Relaxed structures: BeCd3S2Se2

In BeCd3S2Se2, every Cd atom was replaced by Mg, Hg or Pb. Each began in the structure of BeCd3S2Se2, and the atoms and the lattice relaxed within its symmetry.

BeCd3S2Se2 (R3m), unstable to distortion according to a learned potential, relaxed in r2SCAN (VASP):
{"group": "R3m", "cell": {"a": 4.055, "c": 40.903}, "sites": [["Be", "3a", 0, 0, 0.25], ["Cd", "3a", 0, 0, 0.508], ["Cd", "3a", 0, 0, 0.7492], ["Cd", "3a", 0, 0, 0.9976], ["S", "3a", 0, 0, 0.0589], ["S", "3a", 0, 0, 0.5697], ["Se", "3a", 0, 0, 0.3035], ["Se", "3a", 0, 0, 0.8132]]}

BeCd3S2Se2 (R3m), unstable to distortion according to a learned potential, relaxed in PBEsol (VASP):
{"group": "R3m", "cell": {"a": 4.024, "c": 40.55}, "sites": [["Be", "3a", 0, 0, 0.7505], ["Cd", "3a", 0, 0, 0.0023], ["Cd", "3a", 0, 0, 0.2509], ["Cd", "3a", 0, 0, 0.4919], ["S", "3a", 0, 0, 0.4301], ["S", "3a", 0, 0, 0.941], ["Se", "3a", 0, 0, 0.1867], ["Se", "3a", 0, 0, 0.6966]]}

BeMg3S2Se2 (R3m), relaxed in r2SCAN (VASP):
{"group": "R3m", "cell": {"a": 3.947, "c": 39.462}, "sites": [["Be", "3a", 0, 0, 0.7501], ["Mg", "3a", 0, 0, 0.0016], ["Mg", "3a", 0, 0, 0.2514], ["Mg", "3a", 0, 0, 0.4938], ["S", "3a", 0, 0, 0.4319], ["S", "3a", 0, 0, 0.94], ["Se", "3a", 0, 0, 0.1869], ["Se", "3a", 0, 0, 0.6942]]}

BeMg3S2Se2 (R3m), relaxed in PBEsol (VASP):
{"group": "R3m", "cell": {"a": 3.929, "c": 39.539}, "sites": [["Be", "3a", 0, 0, 0.7504], ["Mg", "3a", 0, 0, 0.0016], ["Mg", "3a", 0, 0, 0.2512], ["Mg", "3a", 0, 0, 0.4933], ["S", "3a", 0, 0, 0.4315], ["S", "3a", 0, 0, 0.9402], ["Se", "3a", 0, 0, 0.1869], ["Se", "3a", 0, 0, 0.6948]]}

BeHg3S2Se2 (R3m), unstable to distortion according to a learned potential, relaxed in r2SCAN (VASP):
{"group": "R3m", "cell": {"a": 4.065, "c": 41.41}, "sites": [["Be", "3a", 0, 0, 0.7502], ["Hg", "3a", 0, 0, 0.002], ["Hg", "3a", 0, 0, 0.2502], ["Hg", "3a", 0, 0, 0.4908], ["S", "3a", 0, 0, 0.4301], ["S", "3a", 0, 0, 0.9419], ["Se", "3a", 0, 0, 0.1872], ["Se", "3a", 0, 0, 0.6977]]}

BeHg3S2Se2 (R3m), unstable to distortion according to a learned potential, relaxed in PBEsol (VASP):
{"group": "R3m", "cell": {"a": 4.042, "c": 40.989}, "sites": [["Be", "3a", 0, 0, 0.7507], ["Hg", "3a", 0, 0, 0.002], ["Hg", "3a", 0, 0, 0.2505], ["Hg", "3a", 0, 0, 0.4908], ["S", "3a", 0, 0, 0.4298], ["S", "3a", 0, 0, 0.9417], ["Se", "3a", 0, 0, 0.187], ["Se", "3a", 0, 0, 0.6975]]}

BePb3S2Se2 (R3m), unstable to distortion according to a learned potential, relaxed in PBEsol (VASP):
{"group": "R3m", "cell": {"a": 3.807, "c": 54.224}, "sites": [["Be", "3a", 0, 0, 0.2511], ["Pb", "3a", 0, 0, 0.5123], ["Pb", "3a", 0, 0, 0.7503], ["Pb", "3a", 0, 0, 0.9928], ["S", "3a", 0, 0, 0.0556], ["S", "3a", 0, 0, 0.578], ["Se", "3a", 0, 0, 0.2953], ["Se", "3a", 0, 0, 0.8145]]}

BeHg3S2Se2 (R3m), held on the lattice of BeCd3S2Se2, relaxed in r2SCAN (VASP):
{"group": "R3m", "cell": {"a": 4.055, "c": 40.903}, "sites": [["Be", "3a", 0, 0, 0.7504], ["Hg", "3a", 0, 0, 0.0021], ["Hg", "3a", 0, 0, 0.2504], ["Hg", "3a", 0, 0, 0.4908], ["S", "3a", 0, 0, 0.4299], ["S", "3a", 0, 0, 0.9417], ["Se", "3a", 0, 0, 0.187], ["Se", "3a", 0, 0, 0.6976]]}

BeHg3S2Se2 (R3m), held on the lattice of BeCd3S2Se2, relaxed in PBEsol (VASP):
{"group": "R3m", "cell": {"a": 4.024, "c": 40.549}, "sites": [["Be", "3a", 0, 0, 0.751], ["Hg", "3a", 0, 0, 0.0022], ["Hg", "3a", 0, 0, 0.2506], ["Hg", "3a", 0, 0, 0.4907], ["S", "3a", 0, 0, 0.4295], ["S", "3a", 0, 0, 0.9416], ["Se", "3a", 0, 0, 0.1869], ["Se", "3a", 0, 0, 0.6976]]}
